Relaxed structures: Ti2Pt2GeSi

One point defect at a time was put into strained Ti2Pt2GeSi: Ti vacancy (site 1 of 2); Pt-on-Ge antisite. The perfect cell has 48 atoms. Its lattice was held, and the atoms relaxed.

Ti2Pt2GeSi (P-4m2), under -0.75% of biaxial strain in the (001) plane, relaxed in PBEsol:
{"group": "P-4m2", "cell": {"a": 4.124, "c": 5.941}, "sites": [["Ge", "1d", 0, 0, 0.5], ["Pt", "2g", 0, 0.5, 0.2429], ["Si", "1b", 0.5, 0.5, 0], ["Ti", "1a", 0, 0, 0], ["Ti", "1c", 0.5, 0.5, 0.5]]}

A neutral Ti vacancy (site 1 of 2) in Ti2Pt2GeSi (P-4m2), under -0.75% of biaxial strain in the (001) plane, 48-atom cell, spin-polarized, relaxed in PBEsol:
{"group": "I-42m", "cell": {"a": 11.665, "c": 11.881}, "sites": [["Ge", "4d", 0, 0.5, 0.25], ["Ge", "4e", 0, 0, 0.2492], ["Ge", "8i", 0.2471, 0.2471, 0.2469], ["Pt", "8i", 0.1216, 0.1216, 0.1157], ["Pt", "8i", 0.1263, 0.1263, 0.6212], ["Pt", "16j", 0.124, 0.3732, 0.3769], ["Si", "8f", 0, 0.2514, 0], ["Si", "8g", 0, 0.2497, 0.5], ["Ti", "2b", 0, 0, 0.5], ["Ti", "4c", 0, 0.5, 0], ["Ti", "8i", 0.2491, 0.2491, 0.9975], ["Ti", "16j", 0.0024, 0.2482, 0.7522]]}

A neutral Pt-on-Ge antisite in Ti2Pt2GeSi (P-4m2), under -0.75% of biaxial strain in the (001) plane, 48-atom cell, spin-polarized, relaxed in PBEsol:
{"group": "I-42m", "cell": {"a": 11.665, "c": 11.881}, "sites": [["Ge", "2a", 0, 0, 0], ["Ge", "4c", 0, 0.5, 0], ["Ge", "8i", 0.2495, 0.2495, 0.9997], ["Pt", "2b", 0, 0, 0.5], ["Pt", "8i", 0.1242, 0.1242, 0.8715], ["Pt", "8i", 0.1306, 0.1306, 0.3641], ["Pt", "16j", 0.1236, 0.3743, 0.6274], ["Si", "16j", 0.0003, 0.2512, 0.2485], ["Ti", "4d", 0, 0.5, 0.25], ["Ti", "4e", 0, 0, 0.2522], ["Ti", "8f", 0, 0.2504, 0], ["Ti", "8g", 0, 0.2453, 0.5], ["Ti", "8i", 0.2476, 0.2476, 0.7476]]}
